Relaxed structures: Ti3Sn

In Ti3Sn, one Sn atom in 6 was replaced by Ge, As or Cd. All runs used one cell of 24 atoms, in which the atoms and the lattice relaxed.

Ge substituting for Sn in Ti3Sn (P63/mmc), 1 in 6, relaxed in r2SCAN:
{"group": "R32", "cell": {"a": 10.135, "c": 14.182}, "sites": [["Ge", "3a", 0, 0, 0], ["Sn", "6c", 0, 0, 0.3332], ["Sn", "9e", 0, 0.3323, 0.5], ["Ti", "9d", 0, 0.5037, 0], ["Ti", "9e", 0, 0.8285, 0.5], ["Ti", "18f", 0.0009, 0.8358, 0.8369], ["Ti", "18f", 0.0074, 0.505, 0.6661]]}

Ge substituting for Sn in Ti3Sn (P63/mmc), 1 in 6, relaxed in PBEsol:
{"group": "R32", "cell": {"a": 10.052, "c": 14.033}, "sites": [["Ge", "3a", 0, 0, 0], ["Sn", "6c", 0, 0, 0.3335], ["Sn", "9e", 0, 0.3324, 0.5], ["Ti", "9d", 0, 0.5038, 0], ["Ti", "9e", 0, 0.8273, 0.5], ["Ti", "18f", 0.0008, 0.8357, 0.8368], ["Ti", "18f", 0.0074, 0.5055, 0.6661]]}

Ge substituting for Sn in Ti3Sn (P63/mmc), 1 in 6, relaxed in r2SCAN+SOC:
{"group": "R32", "cell": {"a": 10.132, "c": 14.18}, "sites": [["Ge", "3a", 0, 0, 0], ["Sn", "6c", 0, 0, 0.3335], ["Sn", "9e", 0, 0.3323, 0.5], ["Ti", "9d", 0, 0.503, 0], ["Ti", "9e", 0, 0.8287, 0.5], ["Ti", "18f", 0.0009, 0.8359, 0.8367], ["Ti", "18f", 0.0072, 0.5048, 0.6662]]}

As substituting for Sn in Ti3Sn (P63/mmc), 1 in 6, relaxed in r2SCAN:
{"group": "R32", "cell": {"a": 10.125, "c": 14.172}, "sites": [["As", "3b", 0, 0, 0.5], ["Sn", "6c", 0, 0, 0.1661], ["Sn", "9d", 0, 0.3322, 0], ["Ti", "9d", 0, 0.8273, 0], ["Ti", "9e", 0, 0.5026, 0.5], ["Ti", "18f", 0.0012, 0.8363, 0.3366], ["Ti", "18f", 0.008, 0.5063, 0.1662]]}

As substituting for Sn in Ti3Sn (P63/mmc), 1 in 6, relaxed in PBEsol:
{"group": "R32", "cell": {"a": 10.041, "c": 14.028}, "sites": [["As", "3a", 0, 0, 0], ["Sn", "6c", 0, 0, 0.3341], ["Sn", "9e", 0, 0.3321, 0.5], ["Ti", "9d", 0, 0.5039, 0], ["Ti", "9e", 0, 0.8262, 0.5], ["Ti", "18f", 0.0011, 0.8363, 0.8369], ["Ti", "18f", 0.0077, 0.5064, 0.6661]]}

As substituting for Sn in Ti3Sn (P63/mmc), 1 in 6, relaxed in r2SCAN+SOC:
{"group": "R32", "cell": {"a": 10.122, "c": 14.176}, "sites": [["As", "3b", 0, 0, 0.5], ["Sn", "6c", 0, 0, 0.1661], ["Sn", "9d", 0, 0.3323, 0], ["Ti", "9d", 0, 0.8277, 0], ["Ti", "9e", 0, 0.5024, 0.5], ["Ti", "18f", 0.0012, 0.8362, 0.3365], ["Ti", "18f", 0.0074, 0.5059, 0.1662]]}

Cd substituting for Sn in Ti3Sn (P63/mmc), 1 in 6, relaxed in r2SCAN:
{"group": "R32", "cell": {"a": 10.188, "c": 14.265}, "sites": [["Cd", "3b", 0, 0, 0.5], ["Sn", "6c", 0, 0, 0.1668], ["Sn", "9d", 0, 0.3336, 0], ["Ti", "9d", 0, 0.8317, 0], ["Ti", "9e", 0, 0.503, 0.5], ["Ti", "18f", 0.0002, 0.5005, 0.8334], ["Ti", "18f", 0.0004, 0.8319, 0.6667]]}

Cd substituting for Sn in Ti3Sn (P63/mmc), 1 in 6, relaxed in PBEsol:
{"group": "R32", "cell": {"a": 10.095, "c": 14.134}, "sites": [["Cd", "3a", 0, 0, 0], ["Sn", "6c", 0, 0, 0.3332], ["Sn", "9e", 0, 0.3335, 0.5], ["Ti", "9d", 0, 0.5036, 0], ["Ti", "9e", 0, 0.831, 0.5], ["Ti", "18f", 0, 0.8309, 0.1667], ["Ti", "18f", 0.0002, 0.5011, 0.3334]]}

Cd substituting for Sn in Ti3Sn (P63/mmc), 1 in 6, relaxed in r2SCAN+SOC:
{"group": "R32", "cell": {"a": 10.187, "c": 14.257}, "sites": [["Cd", "3b", 0, 0, 0.5], ["Sn", "6c", 0, 0, 0.1669], ["Sn", "9d", 0, 0.3337, 0], ["Ti", "9d", 0, 0.8319, 0], ["Ti", "9e", 0, 0.5027, 0.5], ["Ti", "18f", 0.0003, 0.5004, 0.8334], ["Ti", "18f", 0.0005, 0.832, 0.6667]]}
